Orthorhombic CoGa2 from first principles

CoGa2 was derived from CoIn2 (Fddd) by replacing In by Cd, then replacing Cd by Ga.

Structure relaxed by r2SCAN in the program VASP. Also run on that structure: BEEF-vdW (VASP). Relaxed separately: PBEsol (VASP) and the machine-learned potential MACE-MPA-0.

Computing times, on virtual CPUs of a shared AMD EPYC server
Method | k-points | One run
r2SCAN (VASP) | 7×7×7 | not given
PBEsol (VASP) | 7×7×7 | not given
BEEF-vdW (VASP) | 7×7×7 | not given
MACE-MPA-0 | n/a | under 1 s on 1 CPU
PBEsol+DMFT (w2dynamics) | 8×8×8 | 12 min on 8 CPUs
One run is the wall time to compute the 12-atom cell from scratch, at fixed geometry with those k-points, plus any analysis of its bands, orbitals and charges, which differs between methods. DMFT's k-points and times are for primitive cells, which can have fewer atoms, and one run covers its bands and all the iterations of its loop.

The properties listed below are for a state with no moment on Co. BEEF-vdW is a GGA with nonlocal correlation for dispersion forces, fitted with surface chemistry in mind. The density of states is a broadened average over interpolated bands, and can be 20% or more from the value at the Fermi level itself.

The crystal is orthorhombic (Fddd). Its primitive cell in POSCAR format:
CoGa2
1.0
4.7182 0 0
-2.3591 -4.3973 0
-2.3591 0 -8.0979
Co Ga
4 8
Direct
0.1196 0.5 0.2392
0.6304 0 0.2608
0.3804 0.5 0.7608
0.3696 0 0.7392
0.0982 0.1964 0.5
0.6518 0.3036 0
0.4018 0.8036 0.5
0.3482 0.6964 0
0.8507 0.5 0.7014
0.8993 0 0.7986
0.6493 0.5 0.2986
0.1007 0 0.2014

Method | Formation energy (eV/atom) | Volume per atom (Å³) | Bulk modulus (GPa) | Density of states within 0.4 eV of E_F (states/eV per atom)
r2SCAN | −0.166 | 14.00 | n/a | 0.58
PBEsol | −0.298 | 13.71 | n/a | 0.71
MACE-MPA-0 | −0.271 | 14.05 | 108 | n/a
BEEF-vdW | n/a | n/a | n/a | 0.63

It has no band gap in r2SCAN, and the states at the Fermi level are mainly Co d. Dynamical mean-field theory (PBEsol+DMFT in w2dynamics; U = 7.3 eV and J = 0.88 eV on Co d) describes the paramagnet at 600 K. Such results depend on U and J. The paramagnet is a Fermi liquid. It has a mass enhancement of 1.3 and no large unscreened d moment.

At 0 K, MACE-MPA-0 finds no imaginary vibration in a supercell of 48 atoms.